Crystal record: MnCrGaO4 (Imma)

The starting structure is that of FeGa2O4 (Imma), with Fe replaced by Mn, and the Ga on one of its sites replaced by Cr.

Method
VASP relaxed the atoms and the lattice in PBE+U, with PBE PAW potentials (O, Cr_pv, Mn_pv, Ga_d), a 520 eV cutoff, Gaussian smearing of 0.05 eV, U = 3.7 eV on Cr d, U = 3.9 eV on Mn d and 5×5×5 k-points along the computed cell's own vectors. r2SCAN was run once at that geometry, with no U, from the same starting spins. Its potential for Cr has the 3p shell in the core. The spins are collinear and spin–orbit coupling is left out, so no moment has an orbital part. An atom's moment is the part within a sphere round it, so the atoms' moments needn't add up to the cell's. In a test, such moments on V to Ni lay typically 0.2 to 0.4 μB from measured ordered moments. In a test, a search of spin orders like the one below ended with antiparallel spins for three in four known antiferromagnets, and with parallel ones for seven in eight ferromagnets.

Computing times, on virtual CPUs of a shared Intel Xeon server
Method | k-points | Work | Runs | Total CPU time
PBE+U (VASP) | 5×5×5 | 1 cell of 14 atoms, relaxed | 7 | 98 min
r2SCAN (VASP) | 5×5×5 | 1 cell of 14 atoms, fixed geometry | 1 | 29 min
A total includes any relaxation, mostly from another method's geometry, and further runs for band edges, spin states, other properties or references, whose cells and meshes can differ.

In a metal, r2SCAN tends to overstate moments. The PBE+U formation energy is against the pure elements, each relaxed by the same method but with no U on Cr or Mn. It includes the fitted corrections of Wang et al. (2021) that the Materials Project uses: −0.687 eV for each O, −1.999 eV for each Cr and −1.668 eV for each Mn. In a test on known compounds, such values lay typically 0.05 eV per atom from measured enthalpies, and over 0.18 in one case of ten. It doesn't show whether the crystal is stable against other compounds.

Structure
The crystal is orthorhombic (Imma). Its 14-atom cell in POSCAR format:
MnCrGaO4
1.0
-3.1608 3.0467 4.1528
3.1608 -3.0467 4.1528
3.1608 3.0467 -4.1528
O Cr Mn Ga
8 2 2 2
Direct
0.7413 0.7076 0.4663
0.7413 0.275 0.0337
0.2587 0.725 0.9663
0.2587 0.2924 0.5337
0.2336 0.7455 0.4881
0.7574 0.7455 0.0119
0.2426 0.2545 0.9881
0.7664 0.2545 0.5119
0.3741 0.1241 0.25
0.6259 0.8759 0.75
0 0 0.5
0 0.5 0
0 0.5 0.5
0.5 0.5 0

Spin moments in μB, in the same order of atoms:
PBE+U: 0.01 0.01 0.01 0.01 −0.02 −0.02 −0.02 −0.02 3.16 3.16 4.52 4.52 0.03 0.03
r2SCAN: 0.03 0.03 0.03 0.03 0.01 0.01 0.01 0.01 3.18 3.18 4.35 4.35 0.04 0.04

Results
Net spin moment of the 14-atom cell: PBE+U gives 16.00 μB, r2SCAN gives 16.00 μB
Formation energy: PBE+U gives −2.018 eV/atom
Volume: PBE+U gives 11.43 Å³ per atom

In PBE+U the state given has parallel spins, and no gap or one of under 0.1 eV. Its spins started with sizes of 4 μB on Cr and 5 μB on Mn. The crystal was first relaxed from a start with parallel spins, and two other patterns of signs were then tried at that geometry. The first state is the one given. The nearest other had antiparallel spins that cancel, and lay 14 meV per atom of Cr or Mn above it. An order that wasn't tried may lie lower. The relaxation kept the symmetry of the atoms and their starting spins. Any distortions of under 0.02 Å were then averaged out.